Relaxed structures: SnGeSe2

In SnGeSe2, every Ge atom was replaced by Cd or Pb. Each began in the structure of SnGeSe2, and the atoms and the lattice relaxed within its symmetry.

SnCdSe2 (P4/mmm), held on the lattice of SnGeSe2, relaxed in PBEsol (GPAW):
{"group": "P4/mmm", "cell": {"a": 4.076, "c": 5.762}, "sites": [["Cd", "1d", 0.5, 0.5, 0.5], ["Se", "1b", 0, 0, 0.5], ["Se", "1c", 0.5, 0.5, 0], ["Sn", "1a", 0, 0, 0]]}
